Relaxed structures: BaRuIn3

One point defect at a time was put into BaRuIn3: Ru vacancy; In vacancy. The perfect cell has 40 atoms. Its lattice was held, and the atoms relaxed.

BaRuIn3 (Pm-3m), relaxed in PBEsol:
{"group": "Pm-3m", "cell": {"a": 5.142}, "sites": [["Ba", "1a", 0, 0, 0], ["In", "3c", 0, 0.5, 0.5], ["Ru", "1b", 0.5, 0.5, 0.5]]}

A neutral Ru vacancy in BaRuIn3 (Pm-3m), 40-atom cell, relaxed in r2SCAN:
{"group": "Pm-3m", "cell": {"a": 10.37}, "sites": [["Ba", "8g", 0.2469, 0.2469, 0.2469], ["In", "6e", 0, 0, 0.2253], ["In", "6f", 0.2497, 0.5, 0.5], ["In", "12h", 0, 0.2487, 0.5], ["Ru", "1b", 0.5, 0.5, 0.5], ["Ru", "3c", 0, 0.5, 0.5], ["Ru", "3d", 0, 0, 0.5]]}

A neutral Ru vacancy in BaRuIn3 (Pm-3m), 40-atom cell, relaxed in PBEsol:
{"group": "R-3m", "cell": {"a": 14.545, "c": 17.812}, "sites": [["Ba", "6c", 0, 0, 0.2526], ["Ba", "18h", 0.0035, 0.5017, 0.2491], ["In", "18h", 0.0758, 0.1515, 0.4242], ["In", "18h", 0.0834, 0.1668, 0.9166], ["In", "36i", 0.0007, 0.2503, 0.2503], ["Ru", "3a", 0, 0, 0], ["Ru", "9d", 0, 0.5, 0.5], ["Ru", "9e", 0, 0.5, 0]]}

A neutral In vacancy in BaRuIn3 (Pm-3m), 40-atom cell, relaxed in r2SCAN:
{"group": "C2/m", "cell": {"a": 14.666, "b": 14.666, "c": 10.37, "beta": 90.0}, "sites": [["Ba", "4g", 0, 0.2408, 0], ["Ba", "4h", 0, 0.2497, 0.5], ["Ba", "4i", 0.2408, 0, 0.0004], ["Ba", "4i", 0.2497, 0, 0.4999], ["In", "2b", 0, 0.5, 0], ["In", "2c", 0, 0, 0.5], ["In", "2d", 0, 0.5, 0.5], ["In", "4e", 0.25, 0.25, 0], ["In", "4f", 0.25, 0.25, 0.5], ["In", "8j", 0.1232, 0.123, 0.7516], ["In", "8j", 0.1244, 0.3757, 0.2483], ["In", "8j", 0.1246, 0.1248, 0.2486], ["In", "8j", 0.1257, 0.3742, 0.7517], ["Ru", "4i", 0.0016, 0.5, 0.7505], ["Ru", "4i", 0.0017, 0, 0.2581], ["Ru", "8j", 0.2499, 0.2483, 0.7503]]}
